Relaxed structures: Cu2ZnGeTe4

In Cu2ZnGeTe4, one Zn atom in 4 was replaced by Na, Hf or Ta. All runs used one cell of 32 atoms, in which the atoms and the lattice relaxed.

Cu2ZnGeTe4 (I-4), relaxed in r2SCAN+rVV10:
{"group": "I-4", "cell": {"a": 5.997, "c": 11.902}, "sites": [["Cu", "2a", 0, 0, 0], ["Cu", "2c", 0, 0.5, 0.25], ["Ge", "2d", 0, 0.5, 0.75], ["Te", "8g", 0.2392, 0.249, 0.1236], ["Zn", "2b", 0, 0, 0.5]]}

Cu2ZnGeTe4 (I-4), relaxed in revPBE0:
{"group": "I-4", "cell": {"a": 6.095, "c": 12.08}, "sites": [["Cu", "2a", 0, 0, 0], ["Cu", "2c", 0, 0.5, 0.25], ["Ge", "2d", 0, 0.5, 0.75], ["Te", "8g", 0.245, 0.7546, 0.875], ["Zn", "2b", 0, 0, 0.5]]}

Na substituting for Zn in Cu2ZnGeTe4 (I-4), 1 in 4, relaxed in r2SCAN:
{"group": "I-4", "cell": {"a": 8.52, "c": 24.392}, "sites": [["Cu", "4e", 0, 0, 0.2549], ["Cu", "4f", 0, 0.5, 0.501], ["Cu", "8g", 0.245, 0.7548, 0.1273], ["Ge", "8g", 0.2425, 0.7522, 0.8736], ["Na", "2b", 0, 0, 0.5], ["Te", "8g", 0.0031, 0.2476, 0.3133], ["Te", "8g", 0.0042, 0.7285, 0.5693], ["Te", "8g", 0.0052, 0.7442, 0.0617], ["Te", "8g", 0.0063, 0.2376, 0.8081], ["Zn", "2a", 0, 0, 0], ["Zn", "2c", 0, 0.5, 0.25], ["Zn", "2d", 0, 0.5, 0.75]]}

Na substituting for Zn in Cu2ZnGeTe4 (I-4), 1 in 4, relaxed in PBEsol:
{"group": "I-4", "cell": {"a": 8.45, "c": 24.222}, "sites": [["Cu", "4e", 0, 0, 0.2553], ["Cu", "4f", 0, 0.5, 0.5007], ["Cu", "8g", 0.2439, 0.7555, 0.1274], ["Ge", "8g", 0.2426, 0.7527, 0.8736], ["Na", "2b", 0, 0, 0.5], ["Te", "8g", 0.0058, 0.2473, 0.3132], ["Te", "8g", 0.0067, 0.7267, 0.5693], ["Te", "8g", 0.0075, 0.7435, 0.0613], ["Te", "8g", 0.0081, 0.2367, 0.8076], ["Zn", "2a", 0, 0, 0], ["Zn", "2c", 0, 0.5, 0.25], ["Zn", "2d", 0, 0.5, 0.75]]}

Na substituting for Zn in Cu2ZnGeTe4 (I-4), 1 in 4, relaxed in r2SCAN+rVV10:
{"group": "I-4", "cell": {"a": 8.471, "c": 24.269}, "sites": [["Cu", "4e", 0, 0, 0.2551], ["Cu", "4f", 0, 0.5, 0.5009], ["Cu", "8g", 0.2447, 0.7549, 0.1273], ["Ge", "8g", 0.2423, 0.7524, 0.8737], ["Na", "2b", 0, 0, 0.5], ["Te", "8g", 0.0035, 0.2478, 0.3133], ["Te", "8g", 0.0048, 0.7288, 0.5691], ["Te", "8g", 0.0057, 0.7442, 0.0616], ["Te", "8g", 0.0068, 0.2374, 0.8079], ["Zn", "2a", 0, 0, 0], ["Zn", "2c", 0, 0.5, 0.25], ["Zn", "2d", 0, 0.5, 0.75]]}

Na substituting for Zn in Cu2ZnGeTe4 (I-4), 1 in 4, relaxed in HSE06:
{"group": "I-4", "cell": {"a": 8.554, "c": 24.499}, "sites": [["Cu", "4e", 0, 0, 0.2552], ["Cu", "4f", 0, 0.5, 0.5002], ["Cu", "8g", 0.2453, 0.7545, 0.1274], ["Ge", "8g", 0.2418, 0.7516, 0.8734], ["Na", "2b", 0, 0, 0.5], ["Te", "8g", 0.0007, 0.7458, 0.0627], ["Te", "8g", 0.001, 0.7515, 0.3137], ["Te", "8g", 0.0015, 0.7282, 0.5697], ["Te", "8g", 0.0031, 0.2382, 0.8084], ["Zn", "2a", 0, 0, 0], ["Zn", "2c", 0, 0.5, 0.25], ["Zn", "2d", 0, 0.5, 0.75]]}

Hf substituting for Zn in Cu2ZnGeTe4 (I-4), 1 in 4, spin-polarized, relaxed in r2SCAN:
{"group": "I-4", "cell": {"a": 8.578, "c": 24.26}, "sites": [["Cu", "4e", 0, 0, 0.252], ["Cu", "4f", 0, 0.5, 0.0046], ["Cu", "8g", 0.2446, 0.7495, 0.1275], ["Ge", "8g", 0.2458, 0.7538, 0.8729], ["Hf", "2b", 0, 0, 0.5], ["Te", "8g", 0.006, 0.2459, 0.3116], ["Te", "8g", 0.007, 0.7476, 0.0626], ["Te", "8g", 0.0102, 0.7353, 0.5632], ["Te", "8g", 0.0102, 0.2421, 0.8097], ["Zn", "2a", 0, 0, 0], ["Zn", "2c", 0, 0.5, 0.25], ["Zn", "2d", 0, 0.5, 0.75]]}

Hf substituting for Zn in Cu2ZnGeTe4 (I-4), 1 in 4, spin-polarized, relaxed in PBEsol:
{"group": "I-4", "cell": {"a": 8.508, "c": 24.046}, "sites": [["Cu", "4e", 0, 0, 0.252], ["Cu", "4f", 0, 0.5, 0.0045], ["Cu", "8g", 0.2452, 0.7494, 0.127], ["Ge", "8g", 0.2456, 0.7533, 0.8727], ["Hf", "2b", 0, 0, 0.5], ["Te", "8g", 0.0082, 0.2452, 0.3113], ["Te", "8g", 0.0084, 0.747, 0.0623], ["Te", "8g", 0.0118, 0.7338, 0.563], ["Te", "8g", 0.0128, 0.2414, 0.8094], ["Zn", "2a", 0, 0, 0], ["Zn", "2c", 0, 0.5, 0.25], ["Zn", "2d", 0, 0.5, 0.75]]}

Hf substituting for Zn in Cu2ZnGeTe4 (I-4), 1 in 4, spin-polarized, relaxed in r2SCAN+rVV10:
{"group": "I-4", "cell": {"a": 8.528, "c": 24.129}, "sites": [["Cu", "4e", 0, 0, 0.2522], ["Cu", "4f", 0, 0.5, 0.0044], ["Cu", "8g", 0.2448, 0.7495, 0.1273], ["Ge", "8g", 0.2452, 0.7539, 0.8728], ["Hf", "2b", 0, 0, 0.5], ["Te", "8g", 0.006, 0.246, 0.3117], ["Te", "8g", 0.0071, 0.7476, 0.0625], ["Te", "8g", 0.0103, 0.7346, 0.5634], ["Te", "8g", 0.011, 0.2418, 0.8095], ["Zn", "2a", 0, 0, 0], ["Zn", "2c", 0, 0.5, 0.25], ["Zn", "2d", 0, 0.5, 0.75]]}

Ta substituting for Zn in Cu2ZnGeTe4 (I-4), 1 in 4, relaxed in r2SCAN:
{"group": "I-4", "cell": {"a": 8.564, "c": 24.156}, "sites": [["Cu", "4e", 0, 0, 0.2512], ["Cu", "4f", 0, 0.5, 0.0043], ["Cu", "8g", 0.245, 0.7476, 0.1271], ["Ge", "8g", 0.2462, 0.7504, 0.8736], ["Ta", "2b", 0, 0, 0.5], ["Te", "8g", 0.0054, 0.2452, 0.3114], ["Te", "8g", 0.0055, 0.7475, 0.0627], ["Te", "8g", 0.0107, 0.243, 0.8105], ["Te", "8g", 0.0139, 0.743, 0.5607], ["Zn", "2a", 0, 0, 0], ["Zn", "2c", 0, 0.5, 0.25], ["Zn", "2d", 0, 0.5, 0.75]]}

Ta substituting for Zn in Cu2ZnGeTe4 (I-4), 1 in 4, relaxed in PBEsol:
{"group": "I-4", "cell": {"a": 8.498, "c": 23.943}, "sites": [["Cu", "4e", 0, 0, 0.2512], ["Cu", "4f", 0, 0.5, 0.0043], ["Cu", "8g", 0.2451, 0.7476, 0.127], ["Ge", "8g", 0.2462, 0.7495, 0.8737], ["Ta", "2b", 0, 0, 0.5], ["Te", "8g", 0.0071, 0.747, 0.0624], ["Te", "8g", 0.0073, 0.2445, 0.3111], ["Te", "8g", 0.0127, 0.2423, 0.8102], ["Te", "8g", 0.0164, 0.7415, 0.5604], ["Zn", "2a", 0, 0, 0], ["Zn", "2c", 0, 0.5, 0.25], ["Zn", "2d", 0, 0.5, 0.75]]}

Ta substituting for Zn in Cu2ZnGeTe4 (I-4), 1 in 4, relaxed in r2SCAN+rVV10:
{"group": "I-4", "cell": {"a": 8.514, "c": 24.031}, "sites": [["Cu", "4e", 0, 0, 0.2514], ["Cu", "4f", 0, 0.5, 0.0041], ["Cu", "8g", 0.245, 0.7477, 0.1269], ["Ge", "8g", 0.2457, 0.7501, 0.8735], ["Ta", "2b", 0, 0, 0.5], ["Te", "8g", 0.0053, 0.7475, 0.0627], ["Te", "8g", 0.0054, 0.2453, 0.3115], ["Te", "8g", 0.0111, 0.2427, 0.8104], ["Te", "8g", 0.0141, 0.7421, 0.5609], ["Zn", "2a", 0, 0, 0], ["Zn", "2c", 0, 0.5, 0.25], ["Zn", "2d", 0, 0.5, 0.75]]}

Ta substituting for Zn in Cu2ZnGeTe4 (I-4), 1 in 4, relaxed in HSE06:
{"group": "I-4", "cell": {"a": 8.588, "c": 24.254}, "sites": [["Cu", "4e", 0, 0, 0.2507], ["Cu", "4f", 0, 0.5, 0.0042], ["Cu", "8g", 0.244, 0.7476, 0.1269], ["Ge", "8g", 0.2472, 0.7507, 0.8736], ["Ta", "2b", 0, 0, 0.5], ["Te", "8g", 0.0015, 0.7482, 0.0631], ["Te", "8g", 0.002, 0.2457, 0.3119], ["Te", "8g", 0.0065, 0.2444, 0.8114], ["Te", "8g", 0.0086, 0.7451, 0.5614], ["Zn", "2a", 0, 0, 0], ["Zn", "2c", 0, 0.5, 0.25], ["Zn", "2d", 0, 0.5, 0.75]]}
